Relaxed structures: CuAl3

The crystal structure of CuAl3 was changed from Cmmm to Pm-3m or P4/mmm. The composition was held, and the atoms and the lattice relaxed within each structure's symmetry.

CuAl3 (Cmmm), relaxed in PBE (GPAW):
{"group": "Cmmm", "cell": {"a": 5.492, "b": 7.824, "c": 2.828}, "sites": [["Al", "2c", 0, 0.5, 0.5], ["Al", "4e", 0.25, 0.25, 0], ["Cu", "2d", 0, 0, 0.5]]}

CuAl3 (Pm-3m), relaxed in PBE (GPAW):
{"group": "Pm-3m", "cell": {"a": 3.934}, "sites": [["Al", "3c", 0, 0.5, 0.5], ["Cu", "1a", 0, 0, 0]]}
